Monoclinic MnFe2CoB2 from first principles

The starting structure is that of Fe2B (I4/mcm), with 1/4 of the Fe replaced by Co and 1/4 of the Fe replaced by Mn in one ordered arrangement.

Method
Structure relaxed by PBE in the program VASP. Also run on that structure: r2SCAN (Quantum ESPRESSO). Relaxed separately: the machine-learned potential SevenNet-0.

Computing times, on virtual CPUs of a shared server
Method | k-points | One run
PBE (VASP) | 11×11×10 | not given
r2SCAN (Quantum ESPRESSO) | 11×11×10 | 18 min on 16 CPUs
SevenNet-0 | n/a | under 1 s on 1 CPU
One run is the wall time to compute the 6-atom cell from scratch, at fixed geometry with those k-points, plus any analysis of its bands, orbitals and charges, which differs between methods.

The density of states is a broadened average over interpolated bands, and can be 20% or more from the value at the Fermi level itself. The formation energy's elemental references include antiferromagnetic fcc Mn. The spins were started parallel, and another order may lie lower.

Structure
data_MnFe2CoB2
_symmetry_space_group_name_H-M 'Cm'
_symmetry_Int_Tables_number 8
_cell_length_a 7.064
_cell_length_b 4.179
_cell_length_c 5.038
_cell_angle_alpha 90
_cell_angle_beta 134.49
_cell_angle_gamma 90
loop_
_atom_site_label
_atom_site_fract_x
_atom_site_fract_y
_atom_site_fract_z
B1 0.0014 0.2504 0.0019
Mn1 0.6648 0 0.5023
Fe1 0.1639 0 0.8269
Fe2 0.3358 0 0.5013
Co1 0.8326 0 0.1657

Properties
Formation energy (eV/atom): PBE gives −0.314, SevenNet-0 gives −0.351
Spin moment per atom (μB): PBE gives 0.89, r2SCAN gives 1.52
Volume per atom (Å³): PBE gives 8.84, SevenNet-0 gives 8.89
Bulk modulus (GPa): SevenNet-0 gives 189
Density of states at E_F (states/eV per atom): PBE gives 0.74, r2SCAN gives 0.51

It has no band gap in PBE, and the states at the Fermi level are mainly Fe d, Co d and Mn d.

Stability
At 0 K, SevenNet-0 finds no imaginary vibration in a supercell of 48 atoms.